Relaxed structures: GeSi4

Films of GeSi4 with (100) faces were cut to different thicknesses. Hydrogen caps every broken bond. Indices refer to the conventional cell of the ordered crystal (C2/m). On the cubic axes of the simpler crystal in which Si and Ge aren't told apart, (100) is of the type {211}. The in-plane lattice was held at the bulk's, and all atoms relaxed.

The (100) surface of GeSi4 (C2/m), 5.6 Å film, hydrogen-capped, relaxed in PBE (GPAW):
18
Lattice="9.5641 0 0 0 3.9144 0 0 0 20.25" pbc="T T F"
H 7.799 1.957 6.505
H 1.689 0.798 7.097
H 1.689 3.116 7.097
H 4.732 0 7.598
Si 1.149 1.957 7.847
Si 8.361 1.957 7.904
Si 5.245 0 9.014
Si 7.598 0 9.004
Ge 1.956 1.957 10.112
Ge 4.424 1.957 10.138
Si 1.135 0 11.236
Si 8.347 0 11.246
Si 7.583 1.957 12.346
Si 5.231 1.957 12.403
H 1.648 0 12.652
H 4.691 0.798 13.153
H 4.691 3.116 13.153
H 8.145 1.957 13.745

The (100) surface of GeSi4 (C2/m), 11.3 Å film, hydrogen-capped, relaxed in PBE (GPAW):
28
Lattice="9.5641 0 0 0 3.9144 0 0 0 25.889" pbc="T T F"
H 7.786 1.957 6.519
H 1.69 0.797 7.109
H 1.69 3.117 7.109
H 4.757 0 7.576
Si 1.142 1.957 7.853
Si 8.357 1.957 7.915
Si 5.247 0 9.001
Si 7.6 0 9.02
Ge 1.945 1.957 10.125
Ge 4.42 1.957 10.121
Si 1.147 0 11.292
Si 8.344 0 11.272
Si 5.196 1.957 12.411
Si 7.569 1.957 12.387
Si 2.001 0 13.502
Si 4.375 0 13.478
Si 1.227 1.957 14.617
Si 8.423 1.957 14.597
Ge 5.15 0 15.768
Ge 7.625 0 15.764
Si 1.97 1.957 16.869
Si 4.324 1.957 16.888
Si 1.214 0 17.974
Si 8.429 0 18.036
H 4.813 1.957 18.313
H 7.88 1.16 18.78
H 7.88 2.754 18.78
H 1.784 0 19.37

The (100) surface of GeSi4 (C2/m), 16.9 Å film, hydrogen-capped, relaxed in PBE (GPAW):
38
Lattice="9.5641 0 0 0 3.9144 0 0 0 31.528" pbc="T T F"
H 7.791 1.957 6.514
H 1.692 0.797 7.115
H 1.692 3.117 7.115
H 4.753 0 7.576
Si 1.142 1.957 7.858
Si 8.357 1.957 7.912
Si 5.245 0 9.001
Si 7.599 0 9.016
Ge 1.944 1.957 10.131
Ge 4.419 1.957 10.122
Si 1.145 0 11.298
Si 8.342 0 11.268
Si 5.196 1.957 12.412
Si 7.57 1.957 12.384
Si 1.998 0 13.51
Si 4.369 0 13.477
Si 1.23 1.957 14.632
Si 8.425 1.957 14.593
Ge 5.14 0 15.772
Ge 7.621 0 15.756
Si 1.967 1.957 16.897
Si 4.336 1.957 16.935
Si 1.199 0 18.018
Si 8.391 0 18.051
Si 5.191 1.957 19.144
Si 7.565 1.957 19.116
Si 2.052 0 20.23
Si 4.419 0 20.26
Ge 1.252 1.957 21.397
Ge 8.341 1.957 21.406
Si 5.162 0 22.512
Si 7.516 0 22.527
Si 4.404 1.957 23.616
Si 2.054 1.957 23.67
H 8.008 0 23.952
H 1.504 0.797 24.413
H 1.504 3.117 24.413
H 4.97 1.957 25.014
